Crystal record: Cr12IrRh3 (Fm-3)

Cr12IrRh3 was built from Cr3Ir (Pm-3n) by replacing 75% of the Ir by Rh in an ordered pattern.

How was it computed?
We optimised the atoms and lattice with plane-wave r2SCAN in VASP, keeping the symmetry. For comparison we relaxed it with PBEsol (VASP) and the machine-learned potential SevenNet-l3i5.

Computing times, on virtual CPUs of a shared Intel Xeon server
Method | k-points | One run
r2SCAN (VASP) | 6×6×6 | not given
r2SCAN (GPAW) | 6×6×6 | 19 min on 8 CPUs
PBEsol (VASP) | 6×6×6 | not given
revTPSS (VASP) | 6×6×6 | not given
SevenNet-l3i5 | n/a | 1 s on 1 CPU
PBEsol+DMFT (w2dynamics) | 8×8×8 | not given
One run is the wall time to compute the 16-atom cell from scratch, at fixed geometry with those k-points, plus any analysis of its bands, orbitals and charges, which differs between methods. DMFT's k-points and times are for primitive cells, which can have fewer atoms, and one run covers its bands and all the iterations of its loop.

The properties listed below are for a state with no moment on Cr. The density of states is a broadened average over interpolated bands, and can be 20% or more from the value at the Fermi level itself. A review of the runs doubts the formation energy from r2SCAN (VASP), as a missing or small moment may come from starting with too little spin, or none.

What does the calculation predict?
Formation energy (eV/atom): r2SCAN gives 0.265, PBEsol gives 0.026, SevenNet-l3i5 gives −0.037
Volume per atom (Å³): r2SCAN gives 12.10, PBEsol gives 11.98, SevenNet-l3i5 gives 12.46
Bulk modulus (GPa): SevenNet-l3i5 gives 254
Density of states within 0.4 eV of E_F (states/eV per atom): r2SCAN gives 1.37, PBEsol gives 1.40

It has no band gap in r2SCAN, and the states at the Fermi level are mainly Cr d. Dynamical mean-field theory (PBEsol+DMFT in w2dynamics; U = 4.5 eV and J = 0.7 eV on Cr d; U = 4.5 eV and J = 0.67 eV on Rh d) describes the paramagnet at 600 K. Such results depend on U and J. The paramagnet is a Fermi liquid. It has a mass enhancement of 1.5 and no large unscreened d moment.

What is known of its stability?
At 0 K, SevenNet-l3i5 finds no imaginary vibration at the zone centre. In r2SCAN it is unstable against its elements.

Where are the atoms?
Cubic, Fm-3 (No. 202), with a = 9.182 Å
Cr 48h (0, 0.125, 0.250)
Rh 8c (1/4, 1/4, 1/4), 4b (0, 0, 1/2)
Ir 4a (0, 0, 0)